Relaxed structures: PtNi3Si4

Biaxial strain was applied to PtNi3Si4 in the (001) plane. Positive strain is tensile. Indices refer to the conventional cell of the ordered crystal (Pm). The atoms and the rest of the lattice relaxed, so that the only stress is the imposed one.

PtNi3Si4 (Pm), relaxed in PBEsol (VASP):
{"group": "Pm", "cell": {"a": 5.193, "b": 3.427, "c": 5.671, "beta": 90.25}, "sites": [["Ni", "1a", 0.0058, 0, 0.1948], ["Ni", "1a", 0.5123, 0, 0.3102], ["Ni", "1b", 0.4942, 0.5, 0.6849], ["Pt", "1b", 0.9945, 0.5, 0.813], ["Si", "1a", 0.1895, 0, 0.5704], ["Si", "1a", 0.6638, 0, 0.9231], ["Si", "1b", 0.3266, 0.5, 0.1004], ["Si", "1b", 0.8133, 0.5, 0.4033]]}

PtNi3Si4 (Pm), -0.5% biaxial strain in the (001) plane, relaxed in PBEsol (VASP):
{"group": "Pm", "cell": {"a": 5.167, "b": 3.41, "c": 5.7, "beta": 90.26}, "sites": [["Ni", "1a", 0.0061, 0, 0.1949], ["Ni", "1a", 0.5125, 0, 0.3098], ["Ni", "1b", 0.4942, 0.5, 0.6851], ["Pt", "1b", 0.9945, 0.5, 0.8126], ["Si", "1a", 0.1897, 0, 0.5694], ["Si", "1a", 0.6634, 0, 0.9242], ["Si", "1b", 0.3262, 0.5, 0.0997], ["Si", "1b", 0.8134, 0.5, 0.4043]]}

PtNi3Si4 (Pm), +0.5% biaxial strain in the (001) plane, relaxed in PBEsol (VASP):
{"group": "Pm", "cell": {"a": 5.219, "b": 3.445, "c": 5.641, "beta": 90.24}, "sites": [["Ni", "1a", 0.0055, 0, 0.1946], ["Ni", "1a", 0.5122, 0, 0.3106], ["Ni", "1b", 0.4942, 0.5, 0.6847], ["Pt", "1b", 0.9945, 0.5, 0.8135], ["Si", "1a", 0.1892, 0, 0.5714], ["Si", "1a", 0.6642, 0, 0.9219], ["Si", "1b", 0.3269, 0.5, 0.101], ["Si", "1b", 0.8132, 0.5, 0.4023]]}

PtNi3Si4 (Pm), +1% biaxial strain in the (001) plane, relaxed in PBEsol (VASP):
{"group": "Pm", "cell": {"a": 5.245, "b": 3.462, "c": 5.611, "beta": 90.23}, "sites": [["Ni", "1a", 0.0051, 0, 0.1945], ["Ni", "1a", 0.5121, 0, 0.311], ["Ni", "1b", 0.4943, 0.5, 0.6844], ["Pt", "1b", 0.9945, 0.5, 0.8139], ["Si", "1a", 0.1891, 0, 0.5725], ["Si", "1a", 0.6646, 0, 0.9207], ["Si", "1b", 0.3273, 0.5, 0.1017], ["Si", "1b", 0.8132, 0.5, 0.4013]]}

PtNi3Si4 (Pm), +1% biaxial strain in the (001) plane, other dimensions held, relaxed in PBEsol (VASP):
{"group": "Pm", "cell": {"a": 5.245, "b": 3.462, "c": 5.671, "beta": 90.25}, "sites": [["Ni", "1a", 0.0047, 0, 0.1954], ["Ni", "1a", 0.5113, 0, 0.3097], ["Ni", "1b", 0.4949, 0.5, 0.6853], ["Pt", "1b", 0.9952, 0.5, 0.8128], ["Si", "1a", 0.1897, 0, 0.5716], ["Si", "1a", 0.6656, 0, 0.9221], ["Si", "1b", 0.3263, 0.5, 0.1003], ["Si", "1b", 0.8124, 0.5, 0.4028]]}
